Relaxed structures: Zr2Pd5Zn5

Biaxial strain was applied to Zr2Pd5Zn5 in the (001) plane. Positive strain is tensile. Indices refer to the conventional cell of the ordered crystal (Cm). The atoms and the rest of the lattice relaxed, so that the only stress is the imposed one.

Zr2Pd5Zn5 (Cm), unstable to distortion according to a learned potential, relaxed in r2SCAN (VASP):
{"group": "Cm", "cell": {"a": 9.038, "b": 5.187, "c": 8.603, "beta": 107.2}, "sites": [["Pd", "2a", 0.1487, 0.5, 0.0736], ["Pd", "2a", 0.434, 0, 0.7868], ["Pd", "2a", 0.4487, 0.5, 0.3073], ["Pd", "4b", 0.1935, 0.2503, 0.8171], ["Zn", "2a", 0.1815, 0, 0.5616], ["Zn", "2a", 0.3594, 0, 0.1164], ["Zn", "2a", 0.3711, 0.5, 0.6216], ["Zn", "4b", 0.2096, 0.2433, 0.324], ["Zr", "2a", 0.0153, 0.5, 0.515], ["Zr", "2a", 0.4851, 0.5, 0.9854]]}

Zr2Pd5Zn5 (Cm), -1.6% biaxial strain in the (001) plane, relaxed in PBE (VASP):
{"group": "Cm", "cell": {"a": 8.96, "b": 5.139, "c": 8.872, "beta": 107.62}, "sites": [["Pd", "2a", 0.1653, 0.5, 0.0701], ["Pd", "2a", 0.4337, 0, 0.7955], ["Pd", "2a", 0.4469, 0.5, 0.316], ["Pd", "4b", 0.1883, 0.2498, 0.8097], ["Zn", "2a", 0.1883, 0, 0.5594], ["Zn", "2a", 0.3629, 0, 0.117], ["Zn", "2a", 0.3756, 0.5, 0.6283], ["Zn", "4b", 0.2007, 0.2463, 0.3181], ["Zr", "2a", 0.0127, 0.5, 0.5219], ["Zr", "2a", 0.4865, 0.5, 0.9862]]}

Zr2Pd5Zn5 (Cm), -0.8% biaxial strain in the (001) plane, relaxed in PBE (VASP):
{"group": "Cm", "cell": {"a": 9.033, "b": 5.181, "c": 8.799, "beta": 107.6}, "sites": [["Pd", "2a", 0.1591, 0.5, 0.0714], ["Pd", "2a", 0.4335, 0, 0.7926], ["Pd", "2a", 0.4478, 0.5, 0.3111], ["Pd", "4b", 0.1898, 0.25, 0.8126], ["Zn", "2a", 0.1851, 0, 0.5601], ["Zn", "2a", 0.362, 0, 0.1153], ["Zn", "2a", 0.374, 0.5, 0.6265], ["Zn", "4b", 0.2047, 0.2456, 0.321], ["Zr", "2a", 0.0135, 0.5, 0.5202], ["Zr", "2a", 0.4859, 0.5, 0.9856]]}

Zr2Pd5Zn5 (Cm), +0.8% biaxial strain in the (001) plane, relaxed in PBE (VASP):
{"group": "Cm", "cell": {"a": 9.178, "b": 5.264, "c": 8.61, "beta": 107.14}, "sites": [["Pd", "2a", 0.1433, 0.5, 0.0748], ["Pd", "2a", 0.4332, 0, 0.785], ["Pd", "2a", 0.45, 0.5, 0.3023], ["Pd", "4b", 0.1939, 0.251, 0.82], ["Zn", "2a", 0.1769, 0, 0.5629], ["Zn", "2a", 0.3591, 0, 0.1141], ["Zn", "2a", 0.37, 0.5, 0.6211], ["Zn", "4b", 0.2142, 0.2427, 0.3268], ["Zr", "2a", 0.0165, 0.5, 0.5131], ["Zr", "2a", 0.4848, 0.5, 0.9832]]}

Zr2Pd5Zn5 (Cm), +1.6% biaxial strain in the (001) plane, other dimensions held, relaxed in PBE (VASP):
{"group": "Cm", "cell": {"a": 9.251, "b": 5.306, "c": 8.731, "beta": 107.8}, "sites": [["Pd", "2a", 0.1502, 0.5, 0.0733], ["Pd", "2a", 0.4333, 0, 0.7886], ["Pd", "2a", 0.4488, 0.5, 0.3063], ["Pd", "4b", 0.1922, 0.2508, 0.8169], ["Zn", "2a", 0.1801, 0, 0.562], ["Zn", "2a", 0.3611, 0, 0.1112], ["Zn", "2a", 0.3703, 0.5, 0.6235], ["Zn", "4b", 0.2101, 0.2438, 0.3243], ["Zr", "2a", 0.0156, 0.5, 0.5186], ["Zr", "2a", 0.4861, 0.5, 0.9842]]}
